Relaxed structures: HfZrH4

Superlattices of HfZrH4 and HfSnH4 were built with (0001) interfaces. Each has n planes of Zr and then n of Sn, and n was varied. Indices refer to the conventional cell of the ordered crystal (R-3m). On the cubic axes of the simpler crystal in which Zr and Hf aren't told apart, (0001) is of the type {111}. Each stands free: its atoms and lattice relaxed, so the two kinds of layer share one in-plane lattice. The two pure crystals are given unstrained, in the same structure.

HfZrH4 (R-3m), unstable to distortion according to a learned potential, relaxed in PBEsol:
{"group": "R-3m", "cell": {"a": 3.272, "c": 17.017}, "sites": [["H", "6c", 0, 0, 0.12], ["H", "6c", 0, 0, 0.3762], ["Hf", "3a", 0, 0, 0], ["Zr", "3b", 0, 0, 0.5]]}

Hf2ZrSnH8 (R-3m), 1 + 1 superlattice, unstable to distortion according to a learned potential, relaxed in PBEsol:
{"group": "R-3m", "cell": {"a": 3.286, "c": 37.898}, "sites": [["H", "6c", 0, 0, 0.0738], ["H", "6c", 0, 0, 0.1862], ["H", "6c", 0, 0, 0.2926], ["H", "6c", 0, 0, 0.4437], ["Hf", "6c", 0, 0, 0.2423], ["Sn", "3a", 0, 0, 0], ["Zr", "3b", 0, 0, 0.5]]}

Hf2ZrSnH8 (R-3m), 2 + 2 superlattice, unstable to distortion according to a learned potential, relaxed in r2SCAN:
{"group": "R-3m", "cell": {"a": 3.295, "c": 79.358}, "sites": [["H", "6c", 0, 0, 0.0247], ["H", "6c", 0, 0, 0.1032], ["H", "6c", 0, 0, 0.1577], ["H", "6c", 0, 0, 0.2121], ["H", "6c", 0, 0, 0.2631], ["H", "6c", 0, 0, 0.3404], ["H", "6c", 0, 0, 0.4193], ["H", "6c", 0, 0, 0.474], ["Hf", "3a", 0, 0, 0], ["Hf", "3b", 0, 0, 0.5], ["Hf", "6c", 0, 0, 0.2395], ["Sn", "6c", 0, 0, 0.3794], ["Zr", "6c", 0, 0, 0.1306]]}

Hf2ZrSnH8 (R-3m), 2 + 2 superlattice, unstable to distortion according to a learned potential, relaxed in PBEsol:
{"group": "R-3m", "cell": {"a": 3.285, "c": 75.944}, "sites": [["H", "6c", 0, 0, 0.027], ["H", "6c", 0, 0, 0.0836], ["H", "6c", 0, 0, 0.1583], ["H", "6c", 0, 0, 0.2333], ["H", "6c", 0, 0, 0.2863], ["H", "6c", 0, 0, 0.3427], ["H", "6c", 0, 0, 0.3985], ["H", "6c", 0, 0, 0.4741], ["Hf", "3a", 0, 0, 0], ["Hf", "3b", 0, 0, 0.5], ["Hf", "6c", 0, 0, 0.2583], ["Sn", "6c", 0, 0, 0.1205], ["Zr", "6c", 0, 0, 0.3706]]}

HfSnH4 (R-3m), unstable to distortion according to a learned potential, relaxed in PBEsol:
{"group": "R-3m", "cell": {"a": 3.312, "c": 20.631}, "sites": [["H", "6c", 0, 0, 0.0947], ["H", "6c", 0, 0, 0.3028], ["Hf", "3a", 0, 0, 0], ["Sn", "3b", 0, 0, 0.5]]}
